Relaxed structures: SrTiO3

Biaxial strain was applied to SrTiO3 in the (110) plane. Positive strain is tensile. The atoms and the rest of the lattice relaxed, so that the only stress is the imposed one.

SrTiO3 (Pm-3m), -1.2% biaxial strain in the (110) plane, relaxed in PBE (VASP):
{"group": "Cmmm", "cell": {"a": 5.507, "b": 5.616, "c": 3.894}, "sites": [["O", "2d", 0, 0, 0.5], ["O", "4e", 0.25, 0.25, 0], ["Sr", "2c", 0, 0.5, 0.5], ["Ti", "2a", 0, 0, 0]]}

SrTiO3 (Pm-3m), -2.4% biaxial strain in the (110) plane, relaxed in PBE (VASP):
{"group": "Cmmm", "cell": {"a": 5.44, "b": 5.659, "c": 3.847}, "sites": [["O", "2d", 0, 0, 0.5], ["O", "4e", 0.25, 0.25, 0], ["Sr", "2c", 0, 0.5, 0.5], ["Ti", "2a", 0, 0, 0]]}

SrTiO3 (Pm-3m), -3.6% biaxial strain in the (110) plane, relaxed in PBE (VASP):
{"group": "Cmmm", "cell": {"a": 5.373, "b": 5.703, "c": 3.799}, "sites": [["O", "2d", 0, 0, 0.5], ["O", "4e", 0.25, 0.25, 0], ["Sr", "2c", 0, 0.5, 0.5], ["Ti", "2a", 0, 0, 0]]}

SrTiO3 (Pm-3m), -3.6% biaxial strain in the (110) plane, other dimensions held, relaxed in PBE (VASP):
{"group": "Cmmm", "cell": {"a": 5.373, "b": 5.574, "c": 3.799}, "sites": [["O", "2d", 0, 0, 0.5], ["O", "4e", 0.25, 0.25, 0], ["Sr", "2c", 0, 0.5, 0.5], ["Ti", "2a", 0, 0, 0]]}
